Relaxed structures: NbN

The crystal structure of NbN was changed from P63/mmc to wurtzite or rocksalt. The composition was held, and the atoms and the lattice relaxed within each structure's symmetry.

NbN (P63mc), unstable to distortion according to a learned potential, relaxed in r2SCAN (VASP):
{"group": "P6_3mc", "cell": {"a": 3.176, "c": 6.009}, "sites": [["N", "2b", "1/3", "2/3", 0.3522], ["Nb", "2b", "1/3", "2/3", 0.0238]]}

NbN (Fm-3m), unstable to distortion according to a learned potential, relaxed in r2SCAN (VASP):
{"group": "Fm-3m", "cell": {"a": 4.411}, "sites": [["N", "4b", 0, 0, 0.5], ["Nb", "4a", 0, 0, 0]]}
